V4Co2O9F3 (C2)

The starting structure is that of V2O3F (C2), with the V on one of its sites replaced by Co.

Method
VASP relaxed the atoms and the lattice in PBE+U, with PBE PAW potentials (O, F, V_pv, Co), a 520 eV cutoff, Gaussian smearing of 0.05 eV, U = 3.25 eV on V d, U = 3.32 eV on Co d and 4×4×4 k-points along the computed cell's own vectors. r2SCAN was run once at that geometry, with no U, from the same starting spins. The spins are collinear and spin–orbit coupling is left out, so no moment has an orbital part. An atom's moment is the part within a sphere round it, so the atoms' moments needn't add up to the cell's. In a test, such moments on V to Ni lay typically 0.2 to 0.4 μB from measured ordered moments. In a test, a search of spin orders like the one below ended with antiparallel spins for three in four known antiferromagnets, and with parallel ones for seven in eight ferromagnets.

Computing times, on virtual CPUs of a shared Intel Xeon server
Method | k-points | Work | Runs | Total CPU time
PBE+U (VASP) | 4×4×4 | 1 cell of 18 atoms, relaxed | 18 | 13 h
r2SCAN (VASP) | 4×4×4 | 1 cell of 18 atoms, fixed geometry | 1 | 68 min
A total includes any relaxation, mostly from another method's geometry, and further runs for band edges, spin states, other properties or references, whose cells and meshes can differ.

The PBE+U formation energy is against the pure elements, each relaxed by the same method but with no U on V or Co. It includes the fitted corrections of Wang et al. (2021) that the Materials Project uses: −0.687 eV for each O, −0.462 eV for each F, −1.700 eV for each V and −1.638 eV for each Co. In a test on known compounds, such values lay typically 0.05 eV per atom from measured enthalpies, and over 0.18 in one case of ten. It doesn't show whether the crystal is stable against other compounds.

Results
Net spin moment of the 18-atom cell: PBE+U gives 9.00 μB, r2SCAN gives 9.00 μB
Formation energy: PBE+U gives −2.310 eV/atom
Volume: PBE+U gives 11.07 Å³ per atom

In PBE+U the state given has parallel spins, and a gap at the computed k-points. Its spins started with sizes of 3 μB on V and 4 μB on Co. The crystal was first relaxed from a start with parallel spins, and two other patterns of signs were then tried at that geometry. The first state is the one given. The nearest other had antiparallel spins that don't cancel, with a net moment of 5.00 μB for this cell, and lay 12 meV per atom of Co or V above it. An order that wasn't tried may lie lower. The same was done from low starting moments on Co, which ended 75 meV per atom higher, with up to 1.1 μB on Co. The relaxation kept the symmetry of the atoms and their starting spins. Any distortions of under 0.02 Å were then averaged out.

Structure
The crystal is monoclinic (C2). Its 18-atom cell in fractional coordinates:
a, b, c = 5.595, 5.595, 6.941 Å; α, β, γ = 105.41°, 105.41°, 77.18°
O 0.2247 0.2215 0.0192
O 0.5718 0.5711 0.3609
O 0.9224 0.9028 0.7069
O 0.0972 0.0776 0.2931
O 0.7785 0.7753 0.9808
O 0.4289 0.4282 0.6391
O 0.6586 0.0269 0.3477
O 0.9731 0.3414 0.6523
O 0.694 0.306 0
F 0.0244 0.6421 0.3419
F 0.3579 0.9756 0.6581
F 0.3176 0.6824 0
V 0.6722 0.6625 0.1752
V 0.3375 0.3278 0.8248
V 0.9609 0.0391 0.5
V 0.9529 0.0471 0
Co 0.3441 0.3167 0.3302
Co 0.6833 0.6559 0.6698

Spin moments in μB, in the same order of atoms:
PBE+U: −0.03 −0.07 −0.01 −0.01 −0.03 −0.07 −0.01 −0.01 −0.06 0.02 0.02 0.00 1.21 1.21 0.24 1.05 2.68 2.68
r2SCAN: −0.02 −0.05 0.01 0.01 −0.02 −0.05 0.00 0.00 −0.06 0.03 0.03 0.02 1.21 1.21 0.22 0.99 2.62 2.62